Monoclinic Pd8GeSi7 from first principles

This crystal was modelled from Ni8GeSi7 (Pm; itself made from NiSi by substitution) by replacing Ni by Pd.

Method
PBE: plane-wave DFT, gave the structure
PET-OMat-S: machine-learned potential, relaxed for itself

Computing times, on virtual CPUs of a shared Intel Xeon (Granite Rapids) server
Method | k-points | One run
PBE | 6×9×3 | 2.1 min on 4 CPUs
r2SCAN | 6×9×3 | 8 min on 1 CPU
PET-OMat-S | n/a | under 1 s on 1 CPU
One run is the wall time to compute the 16-atom cell from scratch, at fixed geometry with those k-points, plus any analysis of its bands, orbitals and charges, which differs between methods.

The density of states is a broadened average over interpolated bands, and can be 20% or more from the value at the Fermi level itself.

Structure
Monoclinic, Pm (No. 6), with a = 5.683 Å, b = 3.451 Å, c = 12.434 Å, β = 90.0°
Si 1b (0.823, 1/2, 0.7122), 1a (0.179, 0, 0.7843), 1b (0.322, 1/2, 0.5359), 1a (0.680, 0, 0.9619), 1b (0.821, 1/2, 0.2162), 1a (0.179, 0, 0.2867), 1a (0.679, 0, 0.4646)
Pd 1a (0.504, 0, 0.6528), 1b (0.498, 1/2, 0.8415), 1a (0.004, 0, 0.5952), 1b (0.991, 1/2, 0.9009), 1a (0.509, 0, 0.1607), 1b (0.497, 1/2, 0.3481), 1a (0.994, 0, 0.0977), 1b (0.997, 1/2, 0.4046)
Ge 1b (0.322, 1/2, 0.0368)

Properties
Method | Formation energy (eV/atom) | Volume per atom (Å³) | Bulk modulus (GPa) | Density of states within 0.4 eV of E_F (states/eV per atom)
PBE | −0.524 | 15.24 | n/a | 0.28
PET-OMat-S | −0.512 | 15.26 | 140 | n/a

It has no band gap in PBE.

Stability
At 0 K, PET-OMat-S finds no imaginary vibration in a supercell of 32 atoms.